Relaxed structures: TaMo

In TaMo, every Mo atom was replaced by Nb or W. Each began in the structure of TaMo, and the atoms and the lattice relaxed within its symmetry.

TaNb (Cmmm), held on the lattice of TaMo, relaxed in PBEsol:
{"group": "Cmmm", "cell": {"a": 3.196, "b": 4.616, "c": 4.433}, "sites": [["Nb", "2a", 0, 0, 0], ["Ta", "2c", 0, 0.5, 0.5]]}
